Relaxed structures: La2CoCuO6

Films of La2CoCuO6 with (11-20) faces were cut to different thicknesses. Each has the bulk's composition, and bare surfaces. The in-plane lattice was held at the bulk's, and all atoms relaxed.

The (11-20) surface of La2CoCuO6 (R-3), 5.5 Å film, spin-polarized, relaxed in r2SCAN:
20
Lattice="5.417 0.0097 0 -0.2363 7.7354 0 0 0 18.2374" pbc="T T F"
O 3.986 7.727 6.692
O 0.815 3.863 6.856
Cu 2.49 3.869 7.728
Co 2.62 7.731 7.729
La 5.313 1.988 7.794
La 5.211 5.758 7.764
O 2.749 1.919 7.883
O 2.553 5.814 7.941
O 1.216 0.013 8.42
O 4.099 3.88 8.801
O 3.672 7.738 9.437
O 1.375 3.859 9.817
O 5.218 5.803 10.296
La 2.695 1.895 10.444
O 5.258 1.963 10.354
Cu 0.1 0.004 10.509
Co 5.151 3.887 10.508
La 2.56 5.859 10.474
O 1.775 0.01 11.382
O 3.785 3.891 11.545

The (11-20) surface of La2CoCuO6 (R-3), 5.5 Å film, spin-polarized, relaxed in PBEsol:
20
Lattice="5.3491 -0.0003 0 -0.2474 7.6479 0 0 0 18.2374" pbc="T T F"
O 3.96 7.639 6.686
O 0.797 3.824 6.853
Cu 2.447 3.818 7.743
Co 2.58 7.637 7.726
La 5.25 1.937 7.806
La 5.125 5.69 7.765
O 2.69 1.895 7.891
O 2.541 5.74 7.959
O 0.944 7.642 8.436
O 4.031 3.807 8.822
O 3.868 0.016 9.415
O 1.359 3.829 9.802
O 5.21 1.928 10.346
O 5.111 5.732 10.279
La 2.65 1.887 10.431
Cu 0.104 0.006 10.495
Co 5.073 3.835 10.511
La 2.527 5.781 10.472
O 1.754 0 11.385
O 3.692 3.833 11.551

The (11-20) surface of La2CoCuO6 (R-3), 8.2 Å film, spin-polarized, relaxed in r2SCAN (doubtful):
30
Lattice="5.417 0.0097 0 -0.2363 7.7354 0 0 0 20.9728" pbc="T T F"
O 4.083 7.72 6.725
O 0.889 3.856 6.776
O 2.643 1.878 7.706
Cu 2.553 3.825 7.706
Co 2.679 7.704 7.733
La 0.034 1.918 7.752
La -0.158 5.666 7.784
O 2.775 5.762 7.925
O 1.034 7.634 8.478
O 4.222 3.66 8.88
O 3.854 0.134 9.456
O 1.395 3.876 9.49
O 5.102 5.78 10.329
Cu 0 0 10.486
La 2.651 1.96 10.478
Co -0.118 3.868 10.486
La 2.53 5.785 10.495
O 0.079 1.965 10.644
O 3.786 3.869 11.483
O 1.326 7.611 11.517
O 0.959 4.085 12.093
O 4.147 0.111 12.495
O 2.406 1.983 13.048
Co 2.502 0.041 13.24
La 5.339 2.079 13.188
La 5.146 5.827 13.221
Cu 2.627 3.92 13.267
O 2.538 5.867 13.267
O 1.098 0.025 14.248
O 4.292 3.889 14.197

The (11-20) surface of La2CoCuO6 (R-3), 8.2 Å film, spin-polarized, relaxed in PBEsol:
30
Lattice="5.3491 -0.0003 0 -0.2474 7.6479 0 0 0 20.9728" pbc="T T F"
O 0.902 3.833 6.74
O 4.116 7.571 6.743
O 2.642 1.82 7.4
La 0.066 1.905 7.673
Cu 2.552 3.743 7.7
La -0.123 5.629 7.732
Co 2.922 0.022 7.755
O 2.662 5.727 7.938
O 1.028 7.643 8.544
O 4.16 3.574 8.842
O 3.816 0.186 9.44
O 1.4 3.684 9.493
O 5.124 5.698 10.161
La 2.476 5.705 10.391
Cu 0 0 10.486
Co -0.124 3.824 10.486
La 2.625 1.943 10.581
O -0.022 1.949 10.812
O 3.702 3.963 11.479
O 1.286 7.462 11.533
O 0.942 4.074 12.131
O 4.073 0.005 12.429
O 2.44 1.921 13.035
La 5.225 2.019 13.24
Co 2.179 7.625 13.218
Cu 2.549 3.905 13.273
La 5.036 5.743 13.3
O 2.459 5.828 13.573
O 0.985 0.077 14.23
O 4.2 3.815 14.233

The (11-20) surface of La2CoCuO6 (R-3), 10.9 Å film, spin-polarized, relaxed in r2SCAN (doubtful):
40
Lattice="5.417 0.0097 0 -0.2363 7.7354 0 0 0 23.7083" pbc="T T F"
O 4.132 7.699 6.711
O 0.951 3.824 6.776
O 2.672 1.841 7.73
Cu 2.612 3.788 7.703
Co 2.74 7.677 7.733
La 0.091 1.894 7.782
La -0.092 5.629 7.777
O 2.822 5.734 7.914
O 1.116 7.596 8.562
O 4.247 3.644 8.855
O 3.984 0.107 9.396
O 1.442 3.834 9.509
O 5.195 5.714 10.297
La 2.607 5.766 10.439
La 2.716 1.92 10.461
Co -0.083 3.844 10.516
Cu -0.169 7.705 10.529
O 0.101 1.972 10.635
O 3.769 3.866 11.52
O 1.457 7.556 11.558
O 4.238 0.016 12.188
O 0.897 4.052 12.15
O 2.489 1.9 13.073
Co 2.673 0.029 13.192
La 5.291 1.962 13.248
Cu 2.523 3.903 13.179
La 5.164 5.851 13.269
O 2.576 5.904 13.411
O 1.149 0.039 14.199
O 4.023 3.775 14.312
O 3.76 0.238 14.853
O 1.239 4.012 15.147
O 4.949 5.883 15.795
La 2.5 1.978 15.927
La 2.446 5.979 15.931
Cu 5.395 0.094 16.005
O 5.336 2.041 15.979
Co 5.031 3.94 15.976
O 1.639 0.048 16.932
O 3.639 3.918 16.998
